Relaxed structures: SrBi2S4

The amount of As in SrBi2S4 was varied, by putting it in place of one S atom (next to 4 Bi) in cells of 42, 28 and 14 atoms. In each cell the atoms and the lattice relaxed.

SrBi2S4 (Cmcm), relaxed in B3PW91 (VASP):
{"group": "Cmcm", "cell": {"a": 4.029, "b": 13.377, "c": 13.703}, "sites": [["Bi", "8f", 0, 0.3663, 0.5721], ["S", "4a", 0, 0, 0], ["S", "4c", 0, 0.4552, 0.75], ["S", "8f", 0, 0.2706, 0.1174], ["Sr", "4c", 0, 0.1138, 0.75]]}

As substituting for S (next to 4 Bi) in SrBi2S4 (Cmcm), 4.17% As, spin-polarized, relaxed in HSE06 (our DFT code):
{"group": "C2/m", "cell": {"a": 13.367, "b": 12.128, "c": 13.674, "beta": 90.48}, "sites": [["As", "2a", 0, 0, 0], ["Bi", "4i", 0.1284, 0.5, 0.4259], ["Bi", "4i", 0.1415, 0.5, 0.0683], ["Bi", "8j", 0.1328, 0.1702, 0.0745], ["Bi", "8j", 0.135, 0.1658, 0.4281], ["S", "2c", 0, 0, 0.5], ["S", "4g", 0, 0.3286, 0], ["S", "4h", 0, 0.3364, 0.5], ["S", "4i", 0.0452, 0.5, 0.2491], ["S", "4i", 0.2274, 0.5, 0.8819], ["S", "4i", 0.2325, 0.5, 0.6182], ["S", "8j", 0.0429, 0.1652, 0.2513], ["S", "8j", 0.2226, 0.1581, 0.8836], ["S", "8j", 0.2316, 0.1698, 0.6178], ["Sr", "4i", 0.1156, 0, 0.7351], ["Sr", "8j", 0.1131, 0.3336, 0.7502]]}

As substituting for S (next to 4 Bi) in SrBi2S4 (Cmcm), 4.17% As, spin-polarized, relaxed in PBEsol (our DFT code):
{"group": "C2/m", "cell": {"a": 13.26, "b": 12.031, "c": 13.557, "beta": 90.33}, "sites": [["As", "2a", 0, 0, 0], ["Bi", "4i", 0.1315, 0.5, 0.4275], ["Bi", "4i", 0.1369, 0.5, 0.0696], ["Bi", "8j", 0.134, 0.1664, 0.4287], ["Bi", "8j", 0.1342, 0.1692, 0.0742], ["S", "2c", 0, 0, 0.5], ["S", "4g", 0, 0.3326, 0], ["S", "4h", 0, 0.334, 0.5], ["S", "4i", 0.0437, 0.5, 0.2486], ["S", "4i", 0.2275, 0.5, 0.88], ["S", "4i", 0.2291, 0.5, 0.6189], ["S", "8j", 0.0421, 0.1656, 0.2518], ["S", "8j", 0.2213, 0.1607, 0.8826], ["S", "8j", 0.2305, 0.1682, 0.6196], ["Sr", "4i", 0.1155, 0, 0.7398], ["Sr", "8j", 0.1139, 0.3335, 0.7501]]}

As substituting for S (next to 4 Bi) in SrBi2S4 (Cmcm), 4.17% As, spin-polarized, relaxed in r2SCAN (our DFT code):
{"group": "C2/m", "cell": {"a": 13.384, "b": 12.15, "c": 13.708, "beta": 90.43}, "sites": [["As", "2a", 0, 0, 0], ["Bi", "4i", 0.13, 0.5, 0.4267], ["Bi", "4i", 0.1391, 0.5, 0.0697], ["Bi", "8j", 0.1336, 0.1695, 0.0742], ["Bi", "8j", 0.1345, 0.1661, 0.4278], ["S", "2c", 0, 0, 0.5], ["S", "4g", 0, 0.3307, 0], ["S", "4h", 0, 0.3351, 0.5], ["S", "4i", 0.045, 0.5, 0.249], ["S", "4i", 0.2273, 0.5, 0.8814], ["S", "4i", 0.2307, 0.5, 0.6184], ["S", "8j", 0.043, 0.1654, 0.2513], ["S", "8j", 0.2219, 0.1592, 0.883], ["S", "8j", 0.2311, 0.169, 0.6182], ["Sr", "4i", 0.1157, 0, 0.7365], ["Sr", "8j", 0.1136, 0.3335, 0.7504]]}

As substituting for S (next to 4 Bi) in SrBi2S4 (Cmcm), 6.25% As, spin-polarized, relaxed in HSE06 (our DFT code):
{"group": "P-1", "cell": {"a": 6.973, "b": 8.118, "c": 14.314, "alpha": 73.58, "beta": 85.67, "gamma": 73.11}, "sites": [["As", "1a", 0, 0, 0], ["Bi", "2i", 0.2578, 0.9679, 0.4297], ["Bi", "2i", 0.2732, 0.6442, 0.0706], ["Bi", "2i", 0.2753, 0.4714, 0.4233], ["Bi", "2i", 0.2754, 0.1474, 0.0732], ["S", "1c", 0, 0.5, 0], ["S", "2i", 0.0191, 0.2234, 0.5161], ["S", "2i", 0.0887, 0.6061, 0.2504], ["S", "2i", 0.0895, 0.1047, 0.2506], ["S", "2i", 0.4345, 0.7046, 0.8834], ["S", "2i", 0.4521, 0.1912, 0.8842], ["S", "2i", 0.4609, 0.8119, 0.6176], ["S", "2i", 0.4614, 0.3366, 0.6181], ["Sr", "2i", 0.2253, 0.0748, 0.731], ["Sr", "2i", 0.2257, 0.5627, 0.7577]]}

As substituting for S (next to 4 Bi) in SrBi2S4 (Cmcm), 6.25% As, spin-polarized, relaxed in PBEsol (our DFT code):
{"group": "P-1", "cell": {"a": 6.925, "b": 8.039, "c": 14.166, "alpha": 73.53, "beta": 84.79, "gamma": 73.02}, "sites": [["As", "1a", 0, 0, 0], ["Bi", "2i", 0.265, 0.3971, 0.5716], ["Bi", "2i", 0.2674, 0.8977, 0.5724], ["Bi", "2i", 0.2728, 0.715, 0.9276], ["Bi", "2i", 0.2742, 0.22, 0.9282], ["S", "1c", 0, 0.5, 0], ["S", "2i", 0.0163, 0.7478, 0.4864], ["S", "2i", 0.0852, 0.8542, 0.7493], ["S", "2i", 0.088, 0.3532, 0.7498], ["S", "2i", 0.4316, 0.588, 0.1178], ["S", "2i", 0.4492, 0.0759, 0.1183], ["S", "2i", 0.4593, 0.9511, 0.3813], ["S", "2i", 0.4606, 0.4377, 0.3813], ["Sr", "2i", 0.2263, 0.8102, 0.2649], ["Sr", "2i", 0.2276, 0.3204, 0.245]]}

As substituting for S (next to 4 Bi) in SrBi2S4 (Cmcm), 6.25% As, spin-polarized, relaxed in r2SCAN (our DFT code):
{"group": "P-1", "cell": {"a": 6.988, "b": 8.123, "c": 14.332, "alpha": 73.56, "beta": 85.72, "gamma": 73.09}, "sites": [["As", "1a", 0, 0, 0], ["Bi", "2i", 0.2613, 0.9685, 0.4289], ["Bi", "2i", 0.2715, 0.4711, 0.425], ["Bi", "2i", 0.2728, 0.6438, 0.0713], ["Bi", "2i", 0.2749, 0.1473, 0.073], ["S", "1c", 0, 0.5, 0], ["S", "2i", 0.0161, 0.23, 0.5134], ["S", "2i", 0.0878, 0.6051, 0.2504], ["S", "2i", 0.0896, 0.1036, 0.2505], ["S", "2i", 0.4332, 0.7053, 0.8828], ["S", "2i", 0.4505, 0.1923, 0.8832], ["S", "2i", 0.4604, 0.3346, 0.6181], ["S", "2i", 0.4611, 0.8157, 0.6178], ["Sr", "2i", 0.2266, 0.5642, 0.7559], ["Sr", "2i", 0.2267, 0.0748, 0.7328]]}

As substituting for S (next to 4 Bi) in SrBi2S4 (Cmcm), 12.5% As, spin-polarized, relaxed in HSE06 (our DFT code):
14
Lattice="-4.0632 0 0 -2.0316 6.7383 0.1093 0 -0.2271 -13.652" pbc="T T T"
Bi -4.063 4.63 -12.601
S -2.032 2.667 -12.032
S -4.063 6.014 -10.13
Sr -4.063 1.367 -9.984
S -2.032 3.053 -8.4
Bi -4.063 4.84 -7.765
S 0 -0.114 -6.826
Bi -2.032 1.671 -5.777
S -4.063 3.459 -5.143
Sr -2.032 5.144 -3.559
S -2.032 0.497 -3.413
S -4.063 3.844 -1.51
Bi -2.032 1.881 -0.942
As 0 0 0

As substituting for S (next to 4 Bi) in SrBi2S4 (Cmcm), 12.5% As, spin-polarized, relaxed in PBEsol (our DFT code):
14
Lattice="-4.0319 0 0 -2.0159 6.634 0.0756 0 -0.1561 -13.5997" pbc="T T T"
Bi -4.032 4.642 -12.543
S -2.016 2.675 -11.98
S -4.032 5.959 -10.118
Sr -4.032 1.398 -10.028
S -2.016 2.99 -8.386
Bi -4.032 4.79 -7.73
S 0 -0.078 -6.8
Bi -2.016 1.688 -5.794
S -4.032 3.487 -5.138
Sr -2.016 5.08 -3.496
S -2.016 0.519 -3.407
S -4.032 3.803 -1.545
Bi -2.016 1.836 -0.981
As 0 0 0

As substituting for S (next to 4 Bi) in SrBi2S4 (Cmcm), 12.5% As, spin-polarized, relaxed in r2SCAN (our DFT code):
14
Lattice="-4.0732 0 0 -2.0366 6.7367 0.1007 0 -0.2091 -13.6989" pbc="T T T"
Bi -4.073 4.655 -12.639
S -2.037 2.678 -12.065
S -4.073 6.02 -10.174
Sr -4.073 1.386 -10.048
S -2.037 3.041 -8.432
Bi -4.073 4.843 -7.791
S 0 -0.105 -6.849
Bi -2.037 1.684 -5.807
S -4.073 3.486 -5.167
Sr -2.037 5.141 -3.55
S -2.037 0.507 -3.424
S -4.073 3.849 -1.533
Bi -2.037 1.872 -0.959
As 0 0 0

As substituting for S (next to 4 Bi) in SrBi2S4 (Cmcm), 12.5% As, spin-polarized, relaxed in B3PW91 (VASP):
14
Lattice="-4.0665 0 0 -2.0333 6.7739 0.1161 0 -0.242 -13.6633" pbc="T T T"
Bi -4.067 4.641 -12.614
S -2.033 2.673 -12.034
S -4.067 6.041 -10.138
Sr -4.067 1.365 -9.983
S -2.033 3.067 -8.409
Bi -4.067 4.858 -7.775
S 0 -0.121 -6.832
Bi -2.033 1.673 -5.772
S -4.067 3.465 -5.138
Sr -2.033 5.167 -3.564
S -2.033 0.491 -3.41
S -4.067 3.859 -1.514
Bi -2.033 1.891 -0.933
As 0 0 0
